Crystal record: Ba3SiO (I4/mcm)

Ba3SiO was built from Ba3GeO (I4/mcm) by replacing Ge by Si.

We optimised the atoms and lattice with plane-wave HSE06 in VASP, keeping the symmetry. We then ran the hybrid r2SCANh (VASP) on the result. For comparison we relaxed it with r2SCAN (VASP) and the machine-learned potential MACE-MPA-0.

Computing times, on virtual CPUs of a shared AMD EPYC server
Method | k-points | One run
HSE06 (VASP) | 3×3×3 | 7.9 min on 16 CPUs
r2SCAN (VASP) | 5×5×5 | 3.8 min on 4 CPUs
LAK (VASP) | 5×5×5 | 10 min on 2 CPUs
r2SCANh (VASP) | 3×3×3 | 4.1 min on 16 CPUs
MACE-MPA-0 | n/a | under 1 s on 1 CPU
One run is the wall time to compute the 10-atom cell from scratch, at fixed geometry with those k-points, plus any analysis of its bands, orbitals and charges, which differs between methods. Semilocal runs correct the energies, forces and stresses of HSE06 (VASP) for a coarse k-mesh, and a single run's time leaves them out.

A machine-learned potential finds that this structure, once disturbed, distorts and gains at least 16 meV per atom. r2SCANh is a global hybrid on r2SCAN.

data_Ba3SiO
_symmetry_space_group_name_H-M 'I4/mcm'
_symmetry_Int_Tables_number 140
_cell_length_a 7.55
_cell_length_b 7.55
_cell_length_c 10.746
_cell_angle_alpha 90
_cell_angle_beta 90
_cell_angle_gamma 90
loop_
_atom_site_label
_atom_site_fract_x
_atom_site_fract_y
_atom_site_fract_z
O1 0 0 0
Si1 0 0.5 0.25
Ba1 0 0 0.25
Ba2 0.3013 0.1987 0

Property | HSE06 | r2SCAN | MACE-MPA-0 | r2SCANh
Band gap (eV) | 0.38 | 0.23 | n/a | 0.54
Formation energy (eV/atom) | −1.286 | −1.409 | −1.218 | n/a
Volume per atom (Å³) | 30.63 | 30.77 | 31.30 | n/a

In HSE06 the valence edge is mainly Si p; the conduction edge is mainly Ba d.

A sample of this composition has been made, with a cell that fits Pnma (He et al., 2023).

At 0 K, MACE-MPA-0 finds a vibration that is very soft or unstable.